Nb5S2 (I4/mmm)

The starting structure is a calculated one, made by putting other elements into a structure from the Materials Project or the Crystallography Open Database and relaxing it with the learned potential PET-OMat.

How was it computed?
Structure relaxed by r2SCAN in our DFT code. Also run on that structure: the hybrid HSE06 (our DFT code). Relaxed separately: PBEsol (our DFT code) and the machine-learned potential MACE-MPA-0.

Computing times, on virtual CPUs of a shared AMD EPYC server
Method | k-points | One run
r2SCAN (our DFT code) | 12×12×12 | 93 s on 1 CPU
r2SCAN (VASP) | 12×12×12 | not given
PBEsol (our DFT code) | 12×12×12 | 64 s on 1 CPU
SCAN+rVV10 (VASP) | 12×12×12 | not given
r2SCAN+rVV10 (our DFT code) | 12×12×12 | 92 s on 2 CPUs
HSE06 (our DFT code) | 11×11×11 | 38 s on 16 CPUs
MACE-MPA-0 | n/a | under 1 s on 1 CPU
One run is the wall time to compute the 7-atom cell from scratch, at fixed geometry with those k-points, plus any analysis of its bands, orbitals and charges, which differs between methods.

The formation energy's elemental references include the S8 molecule. HSE06 tends to make a metal's bands too wide and its moments too large, so a GGA is often nearer to measurement. The density of states is a broadened average over interpolated bands, and can be 20% or more from the value at the Fermi level itself.

Where are the atoms?
The crystal is tetragonal (I4/mmm). Its primitive cell in POSCAR format:
Nb5S2
1.0
0 -3.3201 0
-3.3201 0 0
1.66 -1.66 -11.1353
S Nb
2 5
Direct
0.306 0.694 0.388
0.694 0.306 0.612
0 0 0
0.1518 0.8482 0.6964
0.8482 0.1518 0.3036
0.4271 0.5729 0.1458
0.5729 0.4271 0.8542

What does the calculation predict?
Formation energy (eV/atom): r2SCAN gives −0.671, PBEsol gives −0.634, MACE-MPA-0 gives −0.588
Volume per atom (Å³): r2SCAN gives 17.53, PBEsol gives 16.55, MACE-MPA-0 gives 18.17
Bulk modulus (GPa): PBEsol gives 138, MACE-MPA-0 gives 99
Density of states at E_F (states/eV per atom): r2SCAN gives 0.64, HSE06 gives 0.52, PBEsol gives 0.67
Shear modulus (GPa): PBEsol gives 40, MACE-MPA-0 gives 49
Highest phonon at Γ (cm⁻¹): PBEsol gives 303, MACE-MPA-0 gives 232

It has no band gap in r2SCAN, and the states at the Fermi level are mainly Nb d. It has none in HSE06 either.

What is known of its stability?
At 0 K, PBEsol finds no imaginary vibration at the zone centre.